Relaxed structures: ThCuPO

In ThCuPO, every P atom was replaced by N or Sb. Each began in the structure of ThCuPO, and the atoms and the lattice relaxed within its symmetry.

ThCuNO (P4/nmm), unstable to distortion according to a learned potential, relaxed in PBEsol (VASP):
{"group": "P4/nmm", "origin": 2, "cell": {"a": 3.601, "c": 7.784}, "sites": [["Cu", "2a", 0.25, 0.75, 0], ["N", "2c", 0.25, 0.25, 0.1706], ["O", "2b", 0.25, 0.75, 0.5], ["Th", "2c", 0.25, 0.25, 0.6885]]}

ThCuSbO (P4/nmm), relaxed in PBEsol (VASP):
{"group": "P4/nmm", "origin": 2, "cell": {"a": 4.085, "c": 8.695}, "sites": [["Cu", "2a", 0.25, 0.75, 0], ["O", "2b", 0.25, 0.75, 0.5], ["Sb", "2c", 0.25, 0.25, 0.1829], ["Th", "2c", 0.25, 0.25, 0.6479]]}
